Relaxed structures: SnHf2SiO8

In SnHf2SiO8, every Sn atom was replaced by Zr, W or Pb. Each began in the structure of SnHf2SiO8, and the atoms and the lattice relaxed within its symmetry.

ZrHf2SiO8 (Imm2), relaxed in PBEsol (VASP):
{"group": "Imm2", "cell": {"a": 6.58, "b": 6.638, "c": 6.189}, "sites": [["Hf", "2a", 0, 0, 0.9996], ["Hf", "2b", 0, 0.5, 0.7497], ["O", "4c", 0.183, 0.5, 0.0324], ["O", "4c", 0.1837, 0.5, 0.4683], ["O", "4d", 0, 0.199, 0.7524], ["O", "4d", 0, 0.2121, 0.2476], ["Si", "2b", 0, 0.5, 0.2497], ["Zr", "2a", 0, 0, 0.4996]]}

PbHf2SiO8 (Imm2), held on the lattice of SnHf2SiO8, relaxed in PBEsol (VASP):
{"group": "Imm2", "cell": {"a": 6.542, "b": 6.641, "c": 6.17}, "sites": [["Hf", "2a", 0, 0, 0.0048], ["Hf", "2b", 0, 0.5, 0.7438], ["O", "4c", 0.1768, 0.5, 0.0279], ["O", "4c", 0.1846, 0.5, 0.4676], ["O", "4d", 0, 0.203, 0.7631], ["O", "4d", 0, 0.2208, 0.2401], ["Pb", "2a", 0, 0, 0.5016], ["Si", "2b", 0, 0.5, 0.2524]]}
